Crystal record: In2BiSe4 (I4/m)

The starting structure is a calculated one from the Alexandria database (agm003449855).

r2SCAN: meta-GGA DFT (VASP), gave the structure
PBEsol: plane-wave DFT (VASP), relaxed for itself
SevenNet-0: machine-learned potential, relaxed for itself

Computing times, on virtual CPUs of a shared Intel Xeon server
Method | k-points | One run
r2SCAN (VASP) | 7×7×7 | not given
r2SCAN (GPAW) | 7×7×7 | 2.3 min on 8 CPUs
PBEsol (VASP) | 7×7×7 | not given
MGGAC (VASP) | 7×7×7 | not given
SevenNet-0 | n/a | under 1 s on 1 CPU
One run is the wall time to compute the 7-atom cell from scratch, at fixed geometry with those k-points, plus any analysis of its bands, orbitals and charges, which differs between methods.

The density of states is a broadened average over interpolated bands, and can be 20% or more from the value at the Fermi level itself.

data_In2BiSe4
_symmetry_space_group_name_H-M 'I4/m'
_symmetry_Int_Tables_number 87
_cell_length_a 7.876
_cell_length_b 7.876
_cell_length_c 6.917
_cell_angle_alpha 90
_cell_angle_beta 90
_cell_angle_gamma 90
loop_
_atom_site_label
_atom_site_fract_x
_atom_site_fract_y
_atom_site_fract_z
Se1 0.1825 0.3285 0
In1 0 0.5 0.25
Bi1 0 0 0

At 0 K, PBEsol finds it unstable, with imaginary vibration at the zone centre (down to 27i cm⁻¹).

Property | r2SCAN | PBEsol | SevenNet-0
Formation energy (eV/atom) | −0.478 | −0.333 | −0.453
Volume per atom (Å³) | 30.65 | 28.49 | 31.07
Bulk modulus (GPa) | n/a | n/a | 14
Density of states at E_F (states/eV per atom) | 0.69 | 0.63 | n/a
Highest phonon at Γ (cm⁻¹) | n/a | 231 | 215

It has no band gap in r2SCAN, and the states at the Fermi level are mainly Bi p. The hybrid HSE06 in the program VASP has no result, as it failed a test of convergence. The hybrid HSE12s in the program VASP has no result, as it failed a test of convergence.